Relaxed structures: Ba3Zr2O7

One point defect at a time was put into Ba3Zr2O7: O vacancy (site 1 of 3); O vacancy (site 2 of 3). The perfect cell has 24 atoms. Its lattice was held, and the atoms relaxed.

A neutral O vacancy (site 1 of 3) in Ba3Zr2O7 (I4/mmm), 24-atom cell, relaxed in PBEsol (Quantum ESPRESSO):
23
Lattice="4.1832 4.1832 0 4.1832 -4.1832 0 -2.0916 -2.0916 -10.8621" pbc="T T T"
O 0.033 -4.063 -10.844
O -0.033 -0.121 -10.844
O 4.183 -2.092 -8.815
O 2.092 0 -8.797
O 2.092 -4.183 -8.737
Zr 4.182 -4.177 -8.746
Zr 4.184 -0.006 -8.746
Ba 2.084 -2.086 -6.813
Ba 2.099 2.086 -6.813
O 0.031 -0.103 -6.691
O 4.152 0.103 -6.691
O 2.025 -2.162 -4.185
O 6.342 -2.021 -4.185
Ba -0.017 -0.02 -4.034
Ba 4.201 0.02 -4.034
O 2.092 0 -2.172
Zr 2.092 -2.09 -2.111
O 4.183 -2.092 -2.121
Zr 2.091 2.09 -2.111
O 6.275 0 -2.02
O 4.183 2.092 -2.03
Ba 0.016 -0.002 -0.016
Ba 4.167 0.002 -0.016

A neutral O vacancy (site 2 of 3) in Ba3Zr2O7 (I4/mmm), 24-atom cell, spin-polarized, relaxed in PBEsol (Quantum ESPRESSO):
{"group": "Cmmm", "cell": {"a": 5.916, "b": 21.724, "c": 5.916}, "sites": [["Ba", "2a", 0, 0, 0], ["Ba", "2c", 0, 0.5, 0.5], ["Ba", "4i", 0, 0.1844, 0], ["Ba", "4j", 0, 0.3146, 0.5], ["O", "2d", 0, 0, 0.5], ["O", "4i", 0, 0.306, 0], ["O", "4j", 0, 0.1933, 0.5], ["O", "16r", 0.2488, 0.404, 0.2486], ["Zr", "4i", 0, 0.4001, 0], ["Zr", "4j", 0, 0.097, 0.5]]}
